Relaxed structures: Hg3AsSe4I

In Hg3AsSe4I, one Se atom in 16 (next to 1 As and 2 Hg) was replaced by P, S or Sb. All runs used one cell of 36 atoms, in which the atoms and the lattice relaxed.

Hg3AsSe4I (P63mc), relaxed in PBE+D3(BJ) (VASP):
{"group": "P6_3mc", "cell": {"a": 7.807, "c": 9.756}, "sites": [["As", "2a", 0, 0, 0.2306], ["Hg", "6c", 0.0058, 0.5029, 0.2425], ["I", "2b", "1/3", "2/3", 0.5204], ["Se", "2b", "1/3", "2/3", 0.0999], ["Se", "6c", 0.1505, 0.301, 0.8687]]}

P substituting for Se (next to 1 As and 2 Hg) in Hg3AsSe4I (P63mc), 1 in 16, spin-polarized, relaxed in PBE+D3(BJ) (VASP):
36
Lattice="7.7928 0.0294 -0.0147 -3.871 6.7635 0.0147 -0.0365 0.0211 19.333" pbc="T T T"
I 3.915 2.268 0.184
Se 0.034 4.509 0.961
As -3.85 6.751 2.243
Hg -1.873 3.388 2.36
Hg 1.938 3.409 2.391
Hg 0.051 6.721 2.36
Se 1.779 1.008 3.581
Se 6.056 1.032 3.565
Se 3.939 4.749 3.581
I 0.018 4.518 5.022
Se 3.96 2.242 5.797
Hg 1.981 3.385 7.1
Hg 3.721 0.085 7.261
Hg 5.709 3.528 7.261
As -3.794 6.719 7.264
Se 0.015 2.076 8.417
P -2.052 5.713 8.41
Se 2.131 5.742 8.417
I 3.871 2.294 9.872
Se -0.06 4.563 10.584
As 7.766 0.045 11.825
Hg -1.942 3.42 11.997
Hg 1.872 3.448 11.979
Hg -0.011 6.765 11.997
Se 1.711 1.05 13.203
Se 6.012 1.058 13.188
Se 3.868 4.786 13.203
I -0.026 4.544 14.672
Se 3.871 2.294 15.427
As -0.032 0.018 16.702
Hg 3.861 0.082 16.824
Hg 1.959 3.398 16.838
Hg 5.781 3.409 16.824
Se -0.021 2.051 18.055
Se -2.14 5.764 18.062
Se 2.135 5.786 18.055

S substituting for Se (next to 1 As and 2 Hg) in Hg3AsSe4I (P63mc), 1 in 16, relaxed in PBE+D3(BJ) (VASP):
36
Lattice="7.7785 0.0104 -0.0063 -3.8803 6.7416 0.0063 -0.0156 0.009 19.541" pbc="T T T"
I 3.895 2.253 0.204
Se 0.008 4.497 0.986
As -3.876 6.739 2.28
Hg -1.902 3.387 2.381
Hg 1.923 3.391 2.378
Hg 0.015 6.706 2.381
Se 1.764 1.017 3.622
Se 6.024 1.023 3.617
Se 3.899 4.716 3.622
I 0.003 4.5 5.105
Se 3.898 2.251 5.883
As -3.843 6.72 7.153
Hg 3.88 0.031 7.275
Hg 1.984 3.356 7.272
Hg 5.812 3.376 7.275
S -2.149 5.742 8.349
Se 0.012 2.021 8.504
Se 2.154 5.731 8.504
I 3.886 2.258 9.951
Se -0.023 4.515 10.723
As 7.761 0.021 12.009
Hg -1.924 3.404 12.129
Hg 1.886 3.413 12.122
Hg -0.011 6.716 12.129
Se 1.74 1.035 13.363
Se 6.003 1.036 13.359
Se 3.872 4.728 13.363
I -0.016 4.511 14.852
Se 3.872 2.266 15.625
As 7.759 0.022 16.909
Hg 3.869 0.056 17.018
Hg 1.961 3.369 17.024
Hg 5.784 3.373 17.018
Se -0.015 2.043 18.266
Se -2.139 5.736 18.268
Se 2.122 5.744 18.266

Sb substituting for Se (next to 1 As and 2 Hg) in Hg3AsSe4I (P63mc), 1 in 16, spin-polarized, relaxed in PBE+D3(BJ) (VASP):
36
Lattice="7.7694 0.0401 -0.0035 -3.85 6.7485 0.0035 -0.0093 0.0053 19.6465" pbc="T T T"
I 3.89 2.28 0.195
Se 0.033 4.507 0.973
As -3.835 6.74 2.241
Hg -1.881 3.39 2.355
Hg 1.922 3.416 2.426
Hg 0.043 6.723 2.355
Se 1.76 1.014 3.609
Se 6.019 1.051 3.573
Se 3.922 4.758 3.609
I 0.001 4.525 5.091
Se 3.99 2.222 5.828
As 7.698 0.081 6.908
Hg 1.988 3.378 7.067
Hg 3.755 0.106 7.386
Hg 5.705 3.484 7.386
Se 0.076 1.97 8.393
Se 2.251 5.738 8.393
Sb -2.228 5.812 8.815
I 3.903 2.272 10.099
Se 0.041 4.502 10.83
As -0.006 0.003 12.143
Hg -1.866 3.382 12.238
Hg 0.057 6.714 12.238
Hg 1.953 3.398 12.267
Se 1.763 1.013 13.483
Se 6.005 1.059 13.499
Se 3.923 4.756 13.483
I 0.016 4.517 14.949
Se 3.884 2.283 15.733
As 7.757 0.047 17.007
Hg 3.872 0.074 17.127
Hg 1.976 3.385 17.147
Hg 5.791 3.399 17.127
Se 0 2.037 18.366
Se -2.1 5.738 18.358
Se 2.155 5.77 18.366
